Relaxed structures: In3Al2As5

Films of In3Al2As5 with (100) faces were cut to different thicknesses. Each has the bulk's composition, and bare surfaces. Indices refer to the conventional cell of the ordered crystal (Imm2). On the cubic axes of the simpler crystal in which Al and In aren't told apart, (100) is of the type {110}. The in-plane lattice was held at the bulk's, and all atoms relaxed.

In3Al2As5 (Imm2), relaxed in PBEsol (GPAW):
{"group": "Imm2", "cell": {"a": 4.184, "b": 20.931, "c": 5.904}, "sites": [["Al", "4d", 0, 0.2968, 0.2477], ["As", "2a", 0, 0, 0.0143], ["As", "4d", 0, 0.2062, 0.979], ["As", "4d", 0, 0.394, 0.0151], ["In", "2b", 0, 0.5, 0.2521], ["In", "4d", 0, 0.1059, 0.2501]]}

The (100) surface of In3Al2As5 (Imm2), 4.2 Å film, relaxed in PBEsol (GPAW):
20
Lattice="20.9338 0 0 0 5.9034 0 0 0 15.0922" pbc="T T F"
As 10.467 3.258 6.086
As 6.15 3.062 6.285
As 14.784 3.062 6.285
As 2.178 3.262 6.253
As 18.756 3.262 6.253
In 8.304 4.203 7.225
In 12.63 4.203 7.225
In 0 4.249 7.329
Al 4.208 4.161 7.275
Al 16.726 4.161 7.275
Al 6.259 1.21 7.817
Al 14.675 1.21 7.817
In 10.467 1.297 7.763
In 2.163 1.251 7.868
In 18.771 1.251 7.868
As 4.317 0.11 8.808
As 16.617 0.11 8.808
As 8.289 0.31 8.84
As 12.644 0.31 8.84
As 0 0.306 9.006

The (100) surface of In3Al2As5 (Imm2), 6.3 Å film, relaxed in PBEsol (GPAW):
30
Lattice="20.9338 0 0 0 5.9034 0 0 0 17.1831" pbc="T T F"
As 10.467 2.938 6.153
As 2.204 2.995 6.194
As 18.729 2.995 6.194
As 6.135 2.824 6.355
As 14.799 2.824 6.355
In 0 4.256 6.825
In 8.299 4.209 6.863
In 12.635 4.209 6.863
Al 4.192 4.161 6.973
Al 16.742 4.161 6.973
As 4.283 0.115 8.592
As 16.651 0.115 8.592
As 0 0.304 8.592
As 8.271 0.3 8.592
As 12.663 0.3 8.592
Al 6.214 1.727 8.592
Al 14.72 1.727 8.592
In 2.202 1.787 8.592
In 10.467 1.804 8.592
In 18.732 1.787 8.592
Al 4.192 4.16 10.21
Al 16.742 4.16 10.21
In 8.299 4.209 10.321
In 12.635 4.209 10.321
In 0 4.256 10.358
As 6.135 2.824 10.829
As 14.799 2.824 10.829
As 10.467 2.939 11.03
As 2.205 2.995 10.99
As 18.729 2.995 10.99

The (100) surface of In3Al2As5 (Imm2), 8.4 Å film, relaxed in PBEsol (GPAW):
40
Lattice="20.9338 0 0 0 5.9034 0 0 0 19.274" pbc="T T F"
As 10.467 2.973 6.078
As 2.214 3.01 6.185
As 18.719 3.01 6.185
As 6.123 2.82 6.339
As 14.811 2.82 6.339
In 8.296 4.136 6.966
In 12.637 4.136 6.966
In 0 4.168 6.973
Al 4.193 4.1 7.101
Al 16.74 4.1 7.101
In 10.467 1.666 8.38
In 2.196 1.648 8.452
Al 6.22 1.615 8.478
Al 14.713 1.615 8.478
In 18.738 1.648 8.452
As 8.267 0.231 8.627
As 12.667 0.231 8.627
As 4.297 0.042 8.697
As 16.637 0.042 8.697
As 0 0.216 8.684
As 6.17 2.993 10.577
As 14.764 2.993 10.577
As 2.2 3.182 10.648
As 10.467 3.168 10.59
As 18.734 3.182 10.648
Al 4.246 4.566 10.796
In 8.271 4.6 10.823
In 12.663 4.6 10.823
Al 16.687 4.566 10.796
In 0 4.618 10.894
Al 6.273 1.148 12.174
Al 14.66 1.148 12.174
In 2.17 1.184 12.308
In 10.467 1.216 12.301
In 18.763 1.184 12.308
As 4.344 5.772 12.936
As 16.59 5.772 12.936
As 8.252 0.059 13.09
As 12.681 0.059 13.09
As 0 0.021 13.196
